Relaxed structures: LiVF4

Biaxial strain was applied to LiVF4 in the (100) plane. Positive strain is tensile. Indices refer to the conventional cell of the ordered crystal (I41md). On the tetragonal axes of the simpler crystal in which Li and V aren't told apart, (100) is of the type {110}. The atoms and the rest of the lattice relaxed, so that the only stress is the imposed one.

LiVF4 (I41md), spin-polarized, relaxed in PBEsol (Quantum ESPRESSO):
{"group": "I4_1md", "cell": {"a": 6.508, "c": 6.069}, "sites": [["F", "8b", 0, 0.2984, 0.0172], ["F", "8b", 0, 0.3006, 0.4856], ["Li", "4a", 0, 0, 0.4834], ["V", "4a", 0, 0, 0.0102]]}

LiVF4 (I41md), +1.2% biaxial strain in the (100) plane, spin-polarized, relaxed in PBEsol (Quantum ESPRESSO):
{"group": "Imm2", "cell": {"a": 6.47, "b": 6.586, "c": 6.142}, "sites": [["F", "4c", 0.2, 0, 0.7683], ["F", "4c", 0.2003, 0, 0.2362], ["F", "4d", 0, 0.2963, 0.022], ["F", "4d", 0, 0.3023, 0.4816], ["Li", "2a", 0, 0, 0.4822], ["Li", "2b", 0, 0.5, 0.7292], ["V", "2a", 0, 0, 0.0121], ["V", "2b", 0, 0.5, 0.2592]]}

LiVF4 (I41md), +2.4% biaxial strain in the (100) plane, spin-polarized, relaxed in PBEsol (Quantum ESPRESSO):
{"group": "Imm2", "cell": {"a": 6.434, "b": 6.664, "c": 6.215}, "sites": [["F", "4c", 0.1985, 0, 0.7695], ["F", "4c", 0.2011, 0, 0.2369], ["F", "4d", 0, 0.2941, 0.0271], ["F", "4d", 0, 0.3043, 0.4778], ["Li", "2a", 0, 0, 0.4807], ["Li", "2b", 0, 0.5, 0.7234], ["V", "2a", 0, 0, 0.0141], ["V", "2b", 0, 0.5, 0.2581]]}

LiVF4 (I41md), +3.6% biaxial strain in the (100) plane, spin-polarized, relaxed in PBEsol (Quantum ESPRESSO):
{"group": "Imm2", "cell": {"a": 6.402, "b": 6.742, "c": 6.288}, "sites": [["F", "4c", 0.1972, 0, 0.771], ["F", "4c", 0.2018, 0, 0.2376], ["F", "4d", 0, 0.2919, 0.0321], ["F", "4d", 0, 0.3063, 0.4743], ["Li", "2a", 0, 0, 0.4789], ["Li", "2b", 0, 0.5, 0.7166], ["V", "2a", 0, 0, 0.016], ["V", "2b", 0, 0.5, 0.2572]]}

LiVF4 (I41md), +3.6% biaxial strain in the (100) plane, other dimensions held, spin-polarized, relaxed in PBEsol (Quantum ESPRESSO):
{"group": "Imm2", "cell": {"a": 6.508, "b": 6.742, "c": 6.288}, "sites": [["F", "4c", 0.1997, 0, 0.7741], ["F", "4c", 0.2, 0, 0.2344], ["F", "4d", 0, 0.2928, 0.0318], ["F", "4d", 0, 0.3059, 0.4754], ["Li", "2a", 0, 0, 0.4767], ["Li", "2b", 0, 0.5, 0.7177], ["V", "2a", 0, 0, 0.0147], ["V", "2b", 0, 0.5, 0.2584]]}
